Relaxed structures: Ag5Pb2O6

A uniaxial stress strained Ag5Pb2O6 along [0001]. Positive strain is tensile. The atoms and the rest of the lattice relaxed, so that the only stress is the imposed one.

Ag5Pb2O6 (P-31m), relaxed in vdW-DF-C09 (SIESTA):
{"group": "P-31m", "cell": {"a": 5.957, "c": 6.456}, "sites": [["Ag", "2e", 0, 0, 0.2225], ["Ag", "3f", 0, 0.5, 0], ["O", "6k", 0, 0.3704, 0.3046], ["Pb", "2d", "1/3", "2/3", 0.5]]}

Ag5Pb2O6 (P-31m), -1.2% uniaxial strain along [0001], relaxed in PBE (VASP):
{"group": "P-31m", "cell": {"a": 6.085, "c": 6.424}, "sites": [["Ag", "2e", 0, 0, 0.2327], ["Ag", "3f", 0, 0.5, 0], ["O", "6k", 0, 0.374, 0.3074], ["Pb", "2d", "1/3", "2/3", 0.5]]}

Ag5Pb2O6 (P-31m), -1.2% uniaxial strain along [0001], relaxed in vdW-DF-C09 (SIESTA):
{"group": "P-31m", "cell": {"a": 5.987, "c": 6.378}, "sites": [["Ag", "2e", 0, 0, 0.2254], ["Ag", "3f", 0, 0.5, 0], ["O", "6k", 0, 0.3684, 0.3058], ["Pb", "2d", "1/3", "2/3", 0.5]]}

Ag5Pb2O6 (P-31m), -2.4% uniaxial strain along [0001], relaxed in PBE (VASP):
{"group": "P-31m", "cell": {"a": 6.115, "c": 6.346}, "sites": [["Ag", "2e", 0, 0, 0.2357], ["Ag", "3f", 0, 0.5, 0], ["O", "6k", 0, 0.3718, 0.3083], ["Pb", "2d", "1/3", "2/3", 0.5]]}

Ag5Pb2O6 (P-31m), -2.4% uniaxial strain along [0001], relaxed in vdW-DF-C09 (SIESTA):
{"group": "P-31m", "cell": {"a": 6.018, "c": 6.3}, "sites": [["Ag", "2e", 0, 0, 0.2286], ["Ag", "3f", 0, 0.5, 0], ["O", "6k", 0, 0.3662, 0.307], ["Pb", "2d", "1/3", "2/3", 0.5]]}

Ag5Pb2O6 (P-31m), -3.6% uniaxial strain along [0001], relaxed in PBE (VASP):
{"group": "P-31m", "cell": {"a": 6.146, "c": 6.268}, "sites": [["Ag", "2e", 0, 0, 0.2393], ["Ag", "3f", 0, 0.5, 0], ["O", "6k", 0, 0.3696, 0.3094], ["Pb", "2d", "1/3", "2/3", 0.5]]}

Ag5Pb2O6 (P-31m), -3.6% uniaxial strain along [0001], relaxed in r2SCAN (VASP):
{"group": "P-31m", "cell": {"a": 6.05, "c": 6.233}, "sites": [["Ag", "2e", 0, 0, 0.2362], ["Ag", "3f", 0, 0.5, 0], ["O", "6k", 0, 0.3711, 0.3107], ["Pb", "2d", "1/3", "2/3", 0.5]]}

Ag5Pb2O6 (P-31m), -3.6% uniaxial strain along [0001], relaxed in vdW-DF-C09 (SIESTA):
{"group": "P-31m", "cell": {"a": 6.049, "c": 6.223}, "sites": [["Ag", "2e", 0, 0, 0.2307], ["Ag", "3f", 0, 0.5, 0], ["O", "6k", 0, 0.364, 0.3083], ["Pb", "2d", "1/3", "2/3", 0.5]]}

Ag5Pb2O6 (P-31m), -3.6% uniaxial strain along [0001], other dimensions held, relaxed in PBE (VASP):
{"group": "P-31m", "cell": {"a": 6.056, "c": 6.268}, "sites": [["Ag", "2e", 0, 0, 0.2326], ["Ag", "3f", 0, 0.5, 0], ["O", "6k", 0, 0.3694, 0.3092], ["Pb", "2d", "1/3", "2/3", 0.5]]}

Ag5Pb2O6 (P-31m), -3.6% uniaxial strain along [0001], other dimensions held, relaxed in vdW-DF-C09 (SIESTA):
{"group": "P-31m", "cell": {"a": 5.957, "c": 6.223}, "sites": [["Ag", "2e", 0, 0, 0.2262], ["Ag", "3f", 0, 0.5, 0], ["O", "6k", 0, 0.3643, 0.3079], ["Pb", "2d", "1/3", "2/3", 0.5]]}
